Relaxed structures: SnSiO4

Films of SnSiO4 with (100) faces were cut to different thicknesses. Each has the bulk's composition, and bare surfaces. Indices refer to the conventional cell of the ordered crystal (C2). The in-plane lattice was held at the bulk's, and all atoms relaxed.

SnSiO4 (C2), relaxed in PBE (VASP):
{"group": "C2", "cell": {"a": 13.286, "b": 5.08, "c": 9.242, "beta": 131.51}, "sites": [["O", "4c", 0.024, 0.1917, 0.7661], ["O", "4c", 0.1722, 0.1475, 0.15], ["O", "4c", 0.197, 0.6439, 0.3966], ["O", "4c", 0.2246, 0.5282, 0.0087], ["Si", "4c", 0.1738, 0.225, 0.9806], ["Sn", "4c", 0.1574, 0.2637, 0.3361]]}

The (100) surface of SnSiO4 (C2), 5.0 Å film, relaxed in PBE (VASP):
12
Lattice="9.2452 0 0 0 5.0801 0 0 0 17.4956" pbc="T T F"
O 2.092 1.367 6.445
Sn 7.581 1.166 7.873
Si 1.688 1.203 7.984
O 7.31 3.143 8.153
O 0.161 0.612 8.273
O 1.75 2.669 8.731
O 2.654 0.129 8.765
O 4.243 3.152 9.223
O 6.34 0.603 9.342
Si 2.716 3.743 9.512
Sn 6.069 3.706 9.622
O 2.312 3.907 11.05

The (100) surface of SnSiO4 (C2), 9.9 Å film, relaxed in PBE (VASP):
24
Lattice="9.2452 0 0 0 5.0801 0 0 0 22.4687" pbc="T T F"
O 2.102 1.159 6.622
Sn 7.477 1.339 7.839
O 7.059 3.295 7.973
Si 1.577 1.146 8.122
O 9.224 0.633 8.31
O 1.604 2.637 8.825
O 2.349 0.111 9.148
O 6.056 0.747 9.081
Sn 5.909 3.884 9.507
O 4.09 3.218 9.572
Si 2.517 3.665 9.682
O 2.017 3.567 11.247
O 6.792 3.567 11.221
Si 6.292 3.665 12.786
O 4.719 3.218 12.897
Sn 2.9 3.884 12.962
O 6.459 0.111 13.321
O 2.752 0.747 13.388
O 7.205 2.637 13.644
O 8.83 0.633 14.159
Si 7.232 1.146 14.347
O 1.75 3.295 14.495
Sn 1.332 1.339 14.629
O 6.707 1.159 15.847
